Relaxed structures: Pb3Cd3SSe5

In Pb3Cd3SSe5, every Pb atom was replaced by Mg, Zn, Sn or Hg. Each began in the structure of Pb3Cd3SSe5, and the atoms and the lattice relaxed within its symmetry.

Pb3Cd3SSe5 (P3m1), unstable to distortion according to a learned potential, relaxed in PBEsol (VASP):
{"group": "P3m1", "cell": {"a": 4.347, "c": 23.556}, "sites": [["Cd", "1b", "1/3", "2/3", 0.019], ["Cd", "1b", "1/3", "2/3", 0.3138], ["Cd", "1c", "2/3", "1/3", 0.1661], ["Pb", "1b", "1/3", "2/3", 0.6754], ["Pb", "1c", "2/3", "1/3", 0.486], ["Pb", "1c", "2/3", "1/3", 0.8523], ["S", "1b", "1/3", "2/3", 0.8002], ["Se", "1b", "1/3", "2/3", 0.1324], ["Se", "1b", "1/3", "2/3", 0.4277], ["Se", "1c", "2/3", "1/3", 0.28], ["Se", "1c", "2/3", "1/3", 0.6156], ["Se", "1c", "2/3", "1/3", 0.9832]]}

Mg3Cd3SSe5 (P3m1), relaxed in r2SCAN (VASP):
{"group": "P3m1", "cell": {"a": 4.248, "c": 20.672}, "sites": [["Cd", "1b", "1/3", "2/3", 0.3412], ["Cd", "1b", "1/3", "2/3", 0.9914], ["Cd", "1c", "2/3", "1/3", 0.1661], ["Mg", "1b", "1/3", "2/3", 0.6718], ["Mg", "1c", "2/3", "1/3", 0.5081], ["Mg", "1c", "2/3", "1/3", 0.8203], ["S", "1b", "1/3", "2/3", 0.7898], ["Se", "1b", "1/3", "2/3", 0.1201], ["Se", "1b", "1/3", "2/3", 0.47], ["Se", "1c", "2/3", "1/3", 0.2949], ["Se", "1c", "2/3", "1/3", 0.6328], ["Se", "1c", "2/3", "1/3", 0.9451]]}

Mg3Cd3SSe5 (P3m1), relaxed in PBEsol (VASP):
{"group": "P3m1", "cell": {"a": 4.235, "c": 20.522}, "sites": [["Cd", "1b", "1/3", "2/3", 0.34], ["Cd", "1b", "1/3", "2/3", 0.9918], ["Cd", "1c", "2/3", "1/3", 0.1657], ["Mg", "1b", "1/3", "2/3", 0.6721], ["Mg", "1c", "2/3", "1/3", 0.5073], ["Mg", "1c", "2/3", "1/3", 0.8206], ["S", "1b", "1/3", "2/3", 0.7909], ["Se", "1b", "1/3", "2/3", 0.1206], ["Se", "1b", "1/3", "2/3", 0.4688], ["Se", "1c", "2/3", "1/3", 0.2945], ["Se", "1c", "2/3", "1/3", 0.6329], ["Se", "1c", "2/3", "1/3", 0.9464]]}

Zn3Cd3SSe5 (P3m1), relaxed in r2SCAN (VASP):
{"group": "P3m1", "cell": {"a": 4.119, "c": 20.565}, "sites": [["Cd", "1b", "1/3", "2/3", 0.3484], ["Cd", "1b", "1/3", "2/3", 0.9876], ["Cd", "1c", "2/3", "1/3", 0.1679], ["S", "1b", "1/3", "2/3", 0.7859], ["Se", "1b", "1/3", "2/3", 0.1156], ["Se", "1b", "1/3", "2/3", 0.4769], ["Se", "1c", "2/3", "1/3", 0.2959], ["Se", "1c", "2/3", "1/3", 0.634], ["Se", "1c", "2/3", "1/3", 0.9357], ["Zn", "1b", "1/3", "2/3", 0.6725], ["Zn", "1c", "2/3", "1/3", 0.5144], ["Zn", "1c", "2/3", "1/3", 0.8167]]}

Zn3Cd3SSe5 (P3m1), relaxed in PBEsol (VASP):
{"group": "P3m1", "cell": {"a": 4.092, "c": 20.424}, "sites": [["Cd", "1b", "1/3", "2/3", 0.3483], ["Cd", "1b", "1/3", "2/3", 0.9879], ["Cd", "1c", "2/3", "1/3", 0.1679], ["S", "1b", "1/3", "2/3", 0.7861], ["Se", "1b", "1/3", "2/3", 0.1158], ["Se", "1b", "1/3", "2/3", 0.4767], ["Se", "1c", "2/3", "1/3", 0.2959], ["Se", "1c", "2/3", "1/3", 0.6341], ["Se", "1c", "2/3", "1/3", 0.936], ["Zn", "1b", "1/3", "2/3", 0.6722], ["Zn", "1c", "2/3", "1/3", 0.5142], ["Zn", "1c", "2/3", "1/3", 0.8166]]}

Sn3Cd3SSe5 (P3m1), unstable to distortion according to a learned potential, relaxed in r2SCAN (VASP):
{"group": "P3m1", "cell": {"a": 4.299, "c": 24.1}, "sites": [["Cd", "1b", "1/3", "2/3", 0.0191], ["Cd", "1b", "1/3", "2/3", 0.3148], ["Cd", "1c", "2/3", "1/3", 0.1667], ["S", "1b", "1/3", "2/3", 0.8006], ["Se", "1b", "1/3", "2/3", 0.132], ["Se", "1b", "1/3", "2/3", 0.4286], ["Se", "1c", "2/3", "1/3", 0.2799], ["Se", "1c", "2/3", "1/3", 0.6168], ["Se", "1c", "2/3", "1/3", 0.9822], ["Sn", "1b", "1/3", "2/3", 0.6747], ["Sn", "1c", "2/3", "1/3", 0.4851], ["Sn", "1c", "2/3", "1/3", 0.8513]]}

Sn3Cd3SSe5 (P3m1), unstable to distortion according to a learned potential, relaxed in PBEsol (VASP):
{"group": "P3m1", "cell": {"a": 4.287, "c": 23.537}, "sites": [["Cd", "1b", "1/3", "2/3", 0.0173], ["Cd", "1b", "1/3", "2/3", 0.3167], ["Cd", "1c", "2/3", "1/3", 0.1667], ["S", "1b", "1/3", "2/3", 0.7988], ["Se", "1b", "1/3", "2/3", 0.1307], ["Se", "1b", "1/3", "2/3", 0.431], ["Se", "1c", "2/3", "1/3", 0.2805], ["Se", "1c", "2/3", "1/3", 0.617], ["Se", "1c", "2/3", "1/3", 0.9793], ["Sn", "1b", "1/3", "2/3", 0.6757], ["Sn", "1c", "2/3", "1/3", 0.488], ["Sn", "1c", "2/3", "1/3", 0.8501]]}

Hg3Cd3SSe5 (P3m1), relaxed in r2SCAN (VASP):
{"group": "P3m1", "cell": {"a": 4.331, "c": 21.221}, "sites": [["Cd", "1b", "1/3", "2/3", 0.3328], ["Cd", "1b", "1/3", "2/3", 0.9978], ["Cd", "1c", "2/3", "1/3", 0.1654], ["Hg", "1b", "1/3", "2/3", 0.6723], ["Hg", "1c", "2/3", "1/3", 0.5023], ["Hg", "1c", "2/3", "1/3", 0.8294], ["S", "1b", "1/3", "2/3", 0.7938], ["Se", "1b", "1/3", "2/3", 0.1235], ["Se", "1b", "1/3", "2/3", 0.4585], ["Se", "1c", "2/3", "1/3", 0.291], ["Se", "1c", "2/3", "1/3", 0.6285], ["Se", "1c", "2/3", "1/3", 0.9563]]}

Sn3Cd3SSe5 (P3m1), held on the lattice of Pb3Cd3SSe5, relaxed in r2SCAN (VASP):
{"group": "P3m1", "cell": {"a": 4.376, "c": 23.882}, "sites": [["Cd", "1b", "1/3", "2/3", 0.0183], ["Cd", "1b", "1/3", "2/3", 0.3139], ["Cd", "1c", "2/3", "1/3", 0.1658], ["S", "1b", "1/3", "2/3", 0.8014], ["Se", "1b", "1/3", "2/3", 0.1327], ["Se", "1b", "1/3", "2/3", 0.4293], ["Se", "1c", "2/3", "1/3", 0.2806], ["Se", "1c", "2/3", "1/3", 0.6175], ["Se", "1c", "2/3", "1/3", 0.983], ["Sn", "1b", "1/3", "2/3", 0.6743], ["Sn", "1c", "2/3", "1/3", 0.4845], ["Sn", "1c", "2/3", "1/3", 0.8506]]}

Sn3Cd3SSe5 (P3m1), held on the lattice of Pb3Cd3SSe5, relaxed in PBEsol (VASP):
{"group": "P3m1", "cell": {"a": 4.347, "c": 23.556}, "sites": [["Cd", "1b", "1/3", "2/3", 0.017], ["Cd", "1b", "1/3", "2/3", 0.316], ["Cd", "1c", "2/3", "1/3", 0.1661], ["S", "1b", "1/3", "2/3", 0.7996], ["Se", "1b", "1/3", "2/3", 0.1314], ["Se", "1b", "1/3", "2/3", 0.4313], ["Se", "1c", "2/3", "1/3", 0.2809], ["Se", "1c", "2/3", "1/3", 0.6175], ["Se", "1c", "2/3", "1/3", 0.9802], ["Sn", "1b", "1/3", "2/3", 0.6751], ["Sn", "1c", "2/3", "1/3", 0.487], ["Sn", "1c", "2/3", "1/3", 0.8496]]}
